Magnetic moments of SrAgNiF6 (P-31c)

The starting structure is that of LiSrNiF6 (P-31c), with Li replaced by Ag.

Method
VASP relaxed the atoms and the lattice in PBE+U, with PBE PAW potentials (F, Ni_pv, Sr_sv, Ag), a 520 eV cutoff, Gaussian smearing of 0.05 eV, U = 6.2 eV on Ni d and 5×5×2 k-points along the computed cell's own vectors. r2SCAN was run once at that geometry, with no U, from the same starting spins. The spins are collinear and spin–orbit coupling is left out, so no moment has an orbital part. An atom's moment is the part within a sphere round it, so the atoms' moments needn't add up to the cell's. In a test, such moments on V to Ni lay typically 0.2 to 0.4 μB from measured ordered moments. In a test, a search of spin orders like the one below ended with antiparallel spins for three in four known antiferromagnets, and with parallel ones for seven in eight ferromagnets.

Computing times, on virtual CPUs of a shared Intel Xeon server
Method | k-points | Work | Runs | Total CPU time
PBE+U (VASP) | 5×5×2 | 1 cell of 18 atoms, relaxed | 8 | 7.3 h
r2SCAN (VASP) | 5×5×2 | 1 cell of 18 atoms, fixed geometry | 1 | 4.2 h
A total includes any relaxation, mostly from another method's geometry, and further runs for band edges, spin states, other properties or references, whose cells and meshes can differ.

A machine-learned potential finds that the relaxed structure, once disturbed, distorts and gains about 9 meV per atom or more. In a metal, r2SCAN tends to overstate moments. The PBE+U formation energy is against the pure elements, each relaxed by the same method but with no U on Ni. It includes the fitted corrections of Wang et al. (2021) that the Materials Project uses: −0.462 eV for each F and −2.541 eV for each Ni. In a test on known compounds, such values lay typically 0.05 eV per atom from measured enthalpies, and over 0.18 in one case of ten. It doesn't show whether the crystal is stable against other compounds.

Structure
The crystal is trigonal (P-31c). Its 18-atom cell in JSON:
{"lattice_angstrom": [[5.6036, 0.0, 0.0], [-2.8018, 4.8528, 0.0], [0.0, 0.0, 10.3468]], "species": ["F", "F", "F", "F", "F", "F", "F", "F", "F", "F", "F", "F", "Ni", "Ni", "Sr", "Sr", "Ag", "Ag"], "fractional": [[0.3703, 0.0296, 0.1398], [0.6297, 0.6594, 0.6398], [0.3406, 0.9704, 0.6398], [0.0296, 0.3703, 0.6398], [0.9704, 0.6297, 0.3602], [0.9704, 0.3406, 0.1398], [0.6594, 0.6297, 0.1398], [0.6594, 0.0296, 0.3602], [0.0296, 0.6594, 0.8602], [0.3703, 0.3406, 0.3602], [0.6297, 0.9704, 0.8602], [0.3406, 0.3703, 0.8602], [0.6667, 0.3333, 0.25], [0.3333, 0.6667, 0.75], [0.0, 0.0, 0.0], [0.0, 0.0, 0.5], [0.3333, 0.6667, 0.25], [0.6667, 0.3333, 0.75]]}

Spin moments in μB, in the same order of atoms:
PBE+U: −0.04 −0.04 −0.04 −0.04 −0.04 −0.04 −0.04 −0.04 −0.04 −0.04 −0.04 −0.04 1.83 1.83 0.00 0.00 −0.55 −0.55
r2SCAN: 0.10 0.10 0.10 0.10 0.10 0.10 0.10 0.10 0.10 0.10 0.10 0.10 1.85 1.85 0.00 0.00 0.52 0.52

Results
Net spin moment of the 18-atom cell: PBE+U gives 2.00 μB, r2SCAN gives 6.00 μB
Formation energy: PBE+U gives −2.631 eV/atom
Volume: PBE+U gives 15.63 Å³ per atom

In PBE+U the state given has antiparallel spins that don't cancel, and no gap or one of under 0.1 eV. Its spins started with sizes of 3 μB on Ni. The crystal was first relaxed from a start with parallel spins, and one other pattern of signs was then tried at that geometry. The first state is the one given. The other had antiparallel spins that cancel, and lay 2 meV per atom of Ni above it. So small a difference leaves the true order open. The relaxation kept the symmetry of the atoms and their starting spins. Any distortions of under 0.02 Å were then averaged out. r2SCAN reached another spin state than PBE+U did.